Relaxed structures: ZnSiN2

Biaxial strain was applied to ZnSiN2 in the (0001) plane. Positive strain is tensile. Indices refer to the conventional cell of the ordered crystal (R3m). The atoms and the rest of the lattice relaxed, so that the only stress is the imposed one.

ZnSiN2 (R3m), -0.8% biaxial strain in the (0001) plane, relaxed in PBE+D3(BJ) (VASP):
{"group": "R3m", "cell": {"a": 3.035, "c": 15.624}, "sites": [["N", "3a", 0, 0, 0.2355], ["N", "3a", 0, 0, 0.7155], ["Si", "3a", 0, 0, 0.6101], ["Zn", "3a", 0, 0, 0.1014]]}

ZnSiN2 (R3m), +0.8% biaxial strain in the (0001) plane, relaxed in PBE+D3(BJ) (VASP):
{"group": "R3m", "cell": {"a": 3.084, "c": 15.501}, "sites": [["N", "3a", 0, 0, 0.4484], ["N", "3a", 0, 0, 0.9291], ["Si", "3a", 0, 0, 0.5551], ["Zn", "3a", 0, 0, 0.0647]]}

ZnSiN2 (R3m), +1.6% biaxial strain in the (0001) plane, relaxed in PBE+D3(BJ) (VASP):
{"group": "R3m", "cell": {"a": 3.109, "c": 15.441}, "sites": [["N", "3a", 0, 0, 0.4479], ["N", "3a", 0, 0, 0.9289], ["Si", "3a", 0, 0, 0.5552], ["Zn", "3a", 0, 0, 0.0652]]}

ZnSiN2 (R3m), +1.6% biaxial strain in the (0001) plane, other dimensions held, relaxed in PBE+D3(BJ) (VASP):
{"group": "R3m", "cell": {"a": 3.108, "c": 15.562}, "sites": [["N", "3a", 0, 0, 0.2835], ["N", "3a", 0, 0, 0.7639], ["Si", "3a", 0, 0, 0.39], ["Zn", "3a", 0, 0, 0.9004]]}
